Relaxed structures: Pt3Sn4

Films of Pt3Sn4 with (001) faces were cut to different thicknesses. Each has the bulk's composition, and bare surfaces. The in-plane lattice was held at the bulk's, and all atoms relaxed.

Pt3Sn4 (C2/m), relaxed in r2SCAN+SOC:
{"group": "C2/m", "cell": {"a": 12.679, "b": 4.217, "c": 5.646, "beta": 104.97}, "sites": [["Pt", "2a", 0, 0, 0], ["Pt", "4i", 0.2283, 0, 0.3205], ["Sn", "4i", 0.0698, 0.5, 0.3233], ["Sn", "4i", 0.1724, 0, 0.8193]]}

The (001) surface of Pt3Sn4 (C2/m), 5.4 Å film, relaxed in r2SCAN:
7
Lattice="4.217 0 0 -2.1085 6.3521 0 0 0 16.4887" pbc="T T F"
Sn 0 4.284 6.564
Pt 2.109 2.517 6.852
Sn 0 0.916 6.952
Pt 2.109 4.881 8.244
Sn 2.109 2.495 9.537
Pt 0 0.894 9.636
Sn 0 5.479 9.925

The (001) surface of Pt3Sn4 (C2/m), 5.4 Å film, relaxed in PBEsol:
7
Lattice="4.2138 0 0 -2.1069 6.3032 0 0 0 16.4887" pbc="T T F"
Sn 0 4.252 6.585
Sn 0 0.909 6.943
Pt 2.107 2.502 6.857
Pt 2.107 4.844 8.244
Sn 2.107 2.475 9.546
Pt 0 0.883 9.632
Sn 0 5.435 9.904

The (001) surface of Pt3Sn4 (C2/m), 5.4 Å film, relaxed in r2SCAN+SOC:
7
Lattice="4.2171 0 0 -2.1086 6.3402 0 0 0 16.4887" pbc="T T F"
Sn 0 4.272 6.575
Pt 2.109 2.519 6.848
Sn 0 0.922 6.952
Pt 2.109 4.872 8.244
Sn 2.109 2.482 9.536
Pt 0 0.885 9.641
Sn 0 5.473 9.914

The (001) surface of Pt3Sn4 (C2/m), 10.8 Å film, relaxed in r2SCAN+SOC:
14
Lattice="4.2171 0 0 -2.1086 6.3402 0 0 0 21.895" pbc="T T F"
Sn 0 4.33 6.557
Pt 2.109 2.559 6.669
Sn 0 0.959 7.066
Pt 2.109 4.925 8.282
Sn 2.109 2.448 9.284
Pt 0 0.964 9.904
Sn 0 5.312 10.004
Sn 0 2.964 11.891
Pt 2.109 0.973 11.991
Sn 2.109 5.829 12.611
Pt 2.109 3.352 13.613
Sn 2.109 0.978 14.829
Pt 2.109 5.718 15.226
Sn 0 3.946 15.338

The (001) surface of Pt3Sn4 (C2/m), 16.2 Å film, relaxed in r2SCAN:
21
Lattice="4.217 0 0 -2.1085 6.3521 0 0 0 27.3013" pbc="T T F"
Sn 0 4.332 6.539
Pt 2.109 2.556 6.656
Sn 0 0.96 7.05
Pt 2.109 4.934 8.27
Sn 2.109 2.463 9.274
Pt 0 0.975 9.873
Sn 0 5.313 9.981
Pt 2.109 0.98 11.903
Sn 0 3.001 11.897
Sn 2.109 5.865 12.66
Pt 2.109 3.411 13.651
Sn 2.109 0.957 14.641
Sn 0 3.82 15.404
Pt 2.109 5.842 15.398
Sn 0 1.509 17.32
Pt 0 5.847 17.428
Sn 2.109 4.359 18.027
Pt 2.109 1.887 19.032
Sn 0 5.861 20.251
Pt 2.109 4.266 20.645
Sn 0 2.49 20.762

The (001) surface of Pt3Sn4 (C2/m), 16.2 Å film, relaxed in PBEsol:
21
Lattice="4.2138 0 0 -2.1069 6.3032 0 0 0 27.3013" pbc="T T F"
Sn 0 4.33 6.595
Pt 2.107 2.568 6.715
Sn 0 0.979 7.097
Pt 2.107 4.911 8.309
Sn 2.107 2.457 9.337
Pt 0 0.952 9.916
Sn 0 5.279 10.007
Pt 2.107 1.01 11.918
Sn 0 2.991 11.921
Sn 2.107 5.827 12.643
Pt 2.107 3.384 13.651
Sn 2.107 0.942 14.659
Sn 0 3.778 15.38
Pt 2.107 5.759 15.383
Sn 0 1.49 17.294
Pt 0 5.817 17.385
Sn 2.107 4.312 17.965
Pt 2.107 1.858 18.992
Sn 0 5.789 20.205
Pt 2.107 4.201 20.586
Sn 0 2.439 20.706

The (001) surface of Pt3Sn4 (C2/m), 16.2 Å film, relaxed in r2SCAN+SOC:
21
Lattice="4.2171 0 0 -2.1086 6.3402 0 0 0 27.3013" pbc="T T F"
Sn 0 4.32 6.541
Pt 2.109 2.555 6.66
Sn 0 0.959 7.053
Pt 2.109 4.92 8.272
Sn 2.109 2.448 9.275
Pt 0 0.964 9.882
Sn 0 5.297 9.98
Pt 2.109 0.98 11.898
Sn 0 2.997 11.9
Sn 2.109 5.858 12.664
Pt 2.109 3.404 13.651
Sn 2.109 0.951 14.637
Sn 0 3.811 15.401
Pt 2.109 5.828 15.403
Sn 0 1.512 17.321
Pt 0 5.844 17.419
Sn 2.109 4.36 18.027
Pt 2.109 1.889 19.029
Sn 0 5.85 20.248
Pt 2.109 4.253 20.641
Sn 0 2.489 20.76
